WZrSi2 (Imm2)

WZrSi2 was derived from WTiSi2 (Pmm2; itself made from TiSi by substitution) by replacing Ti by Zr.

Method
Our DFT code relaxed the cell in r2SCAN, with our DFT code's soft PAW datasets, plane waves to 500 eV, Gaussian smearing of 0.1 eV. A copy was also relaxed with the hybrid HSE06 (our DFT code).

Computing times, on virtual CPUs of a shared AMD EPYC server
Method | k-points | One run
r2SCAN (our DFT code) | 14×14×14 | 2 min on 1 CPU
rMS-RPBEl (VASP) | 14×14×14 | not given
r2SCAN+D3(BJ)-ATM+SOC (our DFT code) | 14×14×14 | 2.3 min on 2 CPUs
HSE06 (our DFT code) | 11×11×11 | 52 s on 8 CPUs
HISS (our DFT code) | 11×11×11 | 53 s on 8 CPUs
One run is the wall time to compute the 4-atom cell from scratch, at fixed geometry with those k-points, plus any analysis of its bands, orbitals and charges, which differs between methods.

The plasma energy is the unscreened one, from the bands' slopes on the Fermi surface, which was sampled on a fine grid of its own, and not on the k-mesh. It is not the plasmon's energy, which is shifted by transitions between bands. Among metals that have been measured, Drude fits to optical data mostly come within 10% of such values for simple and noble metals. They are up to about 40% lower for transition metals and their compounds, and lower still for strongly correlated ones. The mean over directions is a root mean square. Spin-orbit coupling can matter with W: in tests on metals with 5d elements, it lowered the plasma energy by 5% typically and 17% at most. The product ρλ of resistivity and mean free path follows from the Fermi surface alone, which was sampled on a fine grid of its own, and not on the k-mesh. It assumes one mean free path λ for all electrons, and gives neither ρ nor λ by itself. The smaller it is, the less resistivity a thin film's or wire's surfaces add. As a guide to real films it is rough: among metals that have been measured, fits to resistivity against thickness match it for some, and are larger for most, at times tenfold. The mean over directions is a harmonic one. Spin-orbit coupling can matter with W: in tests on W and Pt, it raised ρλ by 10 to 25%. HSE06 tends to make a metal's bands too wide and its moments too large, so a GGA is often nearer to measurement.

Structure
The crystal is orthorhombic (Imm2). Its primitive cell in extended XYZ format, in Å:
4
Lattice="-1.6429 3.8909 2.5898 1.6429 -3.8909 2.5898 1.6429 3.8909 -2.5898" pbc="T T T"
Si 1.643 2.076 0.604
Si 0 1.815 3.194
Zr 0 0 5.136
W 1.643 0 2.476

Properties
Property | r2SCAN | HSE06
Formation energy (eV/atom) | −0.176 | −0.217
Volume per atom (Å³) | 16.56 | 16.38
Drude plasma energy (mean over directions), in eV | 3.98 | n/a
Resistivity times mean free path, ρλ (mean over directions), in 10⁻¹⁶ Ω m² | 17.7 | n/a

It has no band gap in r2SCAN, and the states at the Fermi level are mainly Zr d, W d and Si p. It has none in HSE06 or HISS either.

Stability
At 0 K, PBEsol in our DFT code finds an imaginary vibration in a supercell of 500 atoms, which may only come from too few k-points.